Relaxed structures: SiO2

In SiO2, one O atom in 24 (site 2 of 4) was replaced by N or F. All runs used one cell of 36 atoms, in which the atoms and the lattice relaxed.

SiO2 (Pmma), relaxed in HSE06:
{"group": "Pmma", "cell": {"a": 5.236, "b": 7.501, "c": 8.087}, "sites": [["O", "2a", 0, 0, 0], ["O", "2f", 0.25, 0.5, 0.6561], ["O", "4h", 0, 0.2444, 0.5], ["O", "4k", 0.25, 0.1768, 0.7737], ["Si", "2e", 0.25, 0, 0.8863], ["Si", "4k", 0.25, 0.2919, 0.607]]}

SiO2 (Pmma), relaxed in PBEsol:
{"group": "Pmma", "cell": {"a": 5.257, "b": 7.489, "c": 8.139}, "sites": [["O", "2a", 0, 0, 0], ["O", "2f", 0.25, 0.5, 0.652], ["O", "4h", 0, 0.2389, 0.5], ["O", "4k", 0.25, 0.1785, 0.7747], ["Si", "2e", 0.25, 0, 0.8864], ["Si", "4k", 0.25, 0.2899, 0.6057]]}

SiO2 (Pmma), relaxed in r2SCAN:
{"group": "Pmma", "cell": {"a": 5.239, "b": 7.436, "c": 8.126}, "sites": [["O", "2a", 0, 0, 0], ["O", "2f", 0.25, 0.5, 0.3523], ["O", "4h", 0, 0.2365, 0.5], ["O", "4k", 0.25, 0.1785, 0.2254], ["Si", "2e", 0.25, 0, 0.1132], ["Si", "4k", 0.25, 0.2884, 0.395]]}

SiO2 (Pmma), relaxed in r2SCAN+D4:
{"group": "Pmma", "cell": {"a": 5.235, "b": 7.402, "c": 8.138}, "sites": [["O", "2a", 0, 0, 0], ["O", "2f", 0.25, 0.5, 0.3557], ["O", "4h", 0, 0.2333, 0.5], ["O", "4k", 0.25, 0.1793, 0.225], ["Si", "2e", 0.25, 0, 0.113], ["Si", "4k", 0.25, 0.287, 0.3957]]}

N substituting for O (site 2 of 4) in SiO2 (Pmma), 1 in 24, spin-polarized, relaxed in HSE06:
{"group": "Fmm2", "cell": {"a": 10.489, "b": 15.18, "c": 16.07}, "sites": [["N", "4a", 0, 0, 0.7152], ["O", "4a", 0, 0, 0.199], ["O", "8c", 0, 0.1546, 0.2663], ["O", "8c", 0, 0.1728, 0.7551], ["O", "8d", 0.2395, 0, 0.0451], ["O", "16e", 0.1249, 0.2493, 0.3752], ["O", "16e", 0.1249, 0.1295, 0.1262], ["O", "16e", 0.1261, 0.1217, 0.6238], ["O", "16e", 0.2489, 0.1621, 0.9883], ["Si", "8b", 0.25, 0.25, 0.4322], ["Si", "8c", 0, 0.1035, 0.179], ["Si", "8c", 0, 0.1054, 0.6786], ["Si", "8c", 0, 0.2454, 0.3181], ["Si", "16e", 0.2468, 0.1028, 0.0707]]}

N substituting for O (site 2 of 4) in SiO2 (Pmma), 1 in 24, spin-polarized, relaxed in PBEsol:
{"group": "Fmm2", "cell": {"a": 10.53, "b": 15.157, "c": 16.152}, "sites": [["N", "4a", 0, 0, 0.7155], ["O", "4a", 0, 0, 0.1948], ["O", "8c", 0, 0.1521, 0.2678], ["O", "8c", 0, 0.1741, 0.754], ["O", "8d", 0.2344, 0, 0.0467], ["O", "16e", 0.1248, 0.2494, 0.3751], ["O", "16e", 0.125, 0.1336, 0.1268], ["O", "16e", 0.1261, 0.1219, 0.6234], ["O", "16e", 0.2489, 0.1614, 0.9879], ["Si", "8b", 0.25, 0.25, 0.432], ["Si", "8c", 0, 0.1048, 0.1785], ["Si", "8c", 0, 0.1048, 0.6785], ["Si", "8c", 0, 0.2446, 0.3179], ["Si", "16e", 0.2455, 0.1035, 0.0714]]}

N substituting for O (site 2 of 4) in SiO2 (Pmma), 1 in 24, spin-polarized, relaxed in r2SCAN:
{"group": "Fmm2", "cell": {"a": 10.489, "b": 15.063, "c": 16.108}, "sites": [["N", "4a", 0, 0, 0.7165], ["O", "4a", 0, 0, 0.1917], ["O", "8c", 0, 0.1511, 0.2683], ["O", "8c", 0, 0.1755, 0.7529], ["O", "8d", 0.2313, 0, 0.048], ["O", "16e", 0.1249, 0.2496, 0.375], ["O", "16e", 0.1252, 0.1352, 0.1272], ["O", "16e", 0.1261, 0.1207, 0.6233], ["O", "16e", 0.2492, 0.1615, 0.988], ["Si", "8b", 0.25, 0.25, 0.4319], ["Si", "8c", 0, 0.1053, 0.6784], ["Si", "8c", 0, 0.1055, 0.1783], ["Si", "8c", 0, 0.2441, 0.318], ["Si", "16e", 0.245, 0.1039, 0.0716]]}

N substituting for O (site 2 of 4) in SiO2 (Pmma), 1 in 24, spin-polarized, relaxed in r2SCAN+D4:
{"group": "Fmm2", "cell": {"a": 10.48, "b": 14.997, "c": 16.134}, "sites": [["N", "4a", 0, 0, 0.7154], ["O", "4a", 0, 0, 0.1897], ["O", "8c", 0, 0.1502, 0.2686], ["O", "8c", 0, 0.1758, 0.7531], ["O", "8d", 0.2307, 0, 0.0496], ["O", "16e", 0.1249, 0.2492, 0.3749], ["O", "16e", 0.1252, 0.1369, 0.1274], ["O", "16e", 0.1261, 0.1221, 0.6231], ["O", "16e", 0.2486, 0.1611, 0.9878], ["Si", "8b", 0.25, 0.25, 0.4317], ["Si", "8c", 0, 0.106, 0.6781], ["Si", "8c", 0, 0.1061, 0.178], ["Si", "8c", 0, 0.2436, 0.3181], ["Si", "16e", 0.2447, 0.1045, 0.0719]]}

F substituting for O (site 2 of 4) in SiO2 (Pmma), 1 in 24, spin-polarized, relaxed in HSE06 (doubtful: the cell's symmetry or starting geometry may have kept it from a lower structure):
{"group": "Fmm2", "cell": {"a": 10.508, "b": 14.996, "c": 15.918}, "sites": [["F", "4a", 0, 0, 0.7585], ["O", "4a", 0, 0, 0.1972], ["O", "8c", 0, 0.1597, 0.2642], ["O", "8c", 0, 0.1634, 0.7531], ["O", "8d", 0.2279, 0, 0.0393], ["O", "16e", 0.1243, 0.1327, 0.1236], ["O", "16e", 0.1251, 0.2429, 0.8729], ["O", "16e", 0.1295, 0.1104, 0.628], ["O", "16e", 0.2386, 0.1625, 0.488], ["Si", "8b", 0.25, 0.25, 0.43], ["Si", "8c", 0, 0.0902, 0.6788], ["Si", "8c", 0, 0.1056, 0.1773], ["Si", "8c", 0, 0.2472, 0.8152], ["Si", "16e", 0.2461, 0.1017, 0.0697]]}

F substituting for O (site 2 of 4) in SiO2 (Pmma), 1 in 24, spin-polarized, relaxed in PBEsol (doubtful: the cell's symmetry or starting geometry may have kept it from a lower structure):
{"group": "Fmm2", "cell": {"a": 10.542, "b": 14.983, "c": 16.004}, "sites": [["F", "4a", 0, 0, 0.7601], ["O", "4a", 0, 0, 0.1937], ["O", "8c", 0, 0.1575, 0.2656], ["O", "8c", 0, 0.1647, 0.7519], ["O", "8d", 0.2224, 0, 0.0404], ["O", "16e", 0.1244, 0.1364, 0.124], ["O", "16e", 0.1251, 0.2425, 0.8728], ["O", "16e", 0.1296, 0.1097, 0.6277], ["O", "16e", 0.2379, 0.1618, 0.4875], ["Si", "8b", 0.25, 0.25, 0.43], ["Si", "8c", 0, 0.0899, 0.6788], ["Si", "8c", 0, 0.1067, 0.1767], ["Si", "8c", 0, 0.2479, 0.8152], ["Si", "16e", 0.2449, 0.1021, 0.0701]]}

F substituting for O (site 2 of 4) in SiO2 (Pmma), 1 in 24, spin-polarized, relaxed in r2SCAN (doubtful: the cell's symmetry or starting geometry may have kept it from a lower structure):
{"group": "Fmm2", "cell": {"a": 10.504, "b": 14.877, "c": 15.974}, "sites": [["F", "4a", 0, 0, 0.7586], ["O", "4a", 0, 0, 0.1916], ["O", "8c", 0, 0.1574, 0.2656], ["O", "8c", 0, 0.1647, 0.7518], ["O", "8d", 0.2218, 0, 0.0422], ["O", "16e", 0.1244, 0.1375, 0.1241], ["O", "16e", 0.1251, 0.2424, 0.8728], ["O", "16e", 0.1298, 0.1102, 0.6278], ["O", "16e", 0.2378, 0.1618, 0.4876], ["Si", "8b", 0.25, 0.25, 0.4298], ["Si", "8c", 0, 0.0902, 0.6784], ["Si", "8c", 0, 0.1074, 0.1764], ["Si", "8c", 0, 0.2479, 0.8153], ["Si", "16e", 0.2448, 0.1027, 0.0704]]}

F substituting for O (site 2 of 4) in SiO2 (Pmma), 1 in 24, spin-polarized, relaxed in r2SCAN+D4 (doubtful: the cell's symmetry or starting geometry may have kept it from a lower structure):
{"group": "Fmm2", "cell": {"a": 10.489, "b": 14.82, "c": 15.978}, "sites": [["F", "4a", 0, 0, 0.7591], ["O", "4a", 0, 0, 0.1899], ["O", "8c", 0, 0.1566, 0.266], ["O", "8c", 0, 0.1651, 0.7514], ["O", "8d", 0.2195, 0, 0.043], ["O", "16e", 0.1245, 0.1392, 0.1242], ["O", "16e", 0.1251, 0.2421, 0.8727], ["O", "16e", 0.1299, 0.11, 0.6278], ["O", "16e", 0.2373, 0.1616, 0.4875], ["Si", "8b", 0.25, 0.25, 0.4297], ["Si", "8c", 0, 0.09, 0.6784], ["Si", "8c", 0, 0.108, 0.1761], ["Si", "8c", 0, 0.248, 0.8153], ["Si", "16e", 0.2444, 0.103, 0.0706]]}
